Relaxed structures: Al3Ni2

In Al3Ni2, one Al atom in 18 (11-fold site) was replaced by Zn or Ga. All runs used one cell of 30 atoms, in which the atoms and the lattice relaxed.

Zn substituting for Al (11-fold site) in Al3Ni2 (P-3m1), 1 in 18, relaxed in PBE (VASP):
{"group": "P31m", "cell": {"a": 6.985, "c": 9.855}, "sites": [["Al", "1a", 0, 0, 0.8225], ["Al", "2b", "1/3", "2/3", 0.3233], ["Al", "2b", "1/3", "2/3", 0.8242], ["Al", "3c", 0, 0.3287, 0.1778], ["Al", "3c", 0, 0.3341, 0.6765], ["Al", "3c", 0, 0.6658, 0.0005], ["Al", "3c", 0, 0.6698, 0.4976], ["Ni", "1a", 0, 0, 0.0683], ["Ni", "1a", 0, 0, 0.5746], ["Ni", "2b", "1/3", "2/3", 0.0741], ["Ni", "2b", "1/3", "2/3", 0.5741], ["Ni", "3c", 0, 0.3335, 0.9267], ["Ni", "3c", 0, 0.3387, 0.4282], ["Zn", "1a", 0, 0, 0.3213]]}

Ga substituting for Al (11-fold site) in Al3Ni2 (P-3m1), 1 in 18, relaxed in PBE (VASP):
{"group": "P31m", "cell": {"a": 6.986, "c": 9.859}, "sites": [["Al", "1a", 0, 0, 0.8232], ["Al", "2b", "1/3", "2/3", 0.324], ["Al", "2b", "1/3", "2/3", 0.8239], ["Al", "3c", 0, 0.3333, 0.6765], ["Al", "3c", 0, 0.3335, 0.1765], ["Al", "3c", 0, 0.6664, 0.9992], ["Al", "3c", 0, 0.6664, 0.5006], ["Ga", "1a", 0, 0, 0.3213], ["Ni", "1a", 0, 0, 0.0718], ["Ni", "1a", 0, 0, 0.573], ["Ni", "2b", "1/3", "2/3", 0.0739], ["Ni", "2b", "1/3", "2/3", 0.5738], ["Ni", "3c", 0, 0.3332, 0.9267], ["Ni", "3c", 0, 0.3345, 0.4271]]}
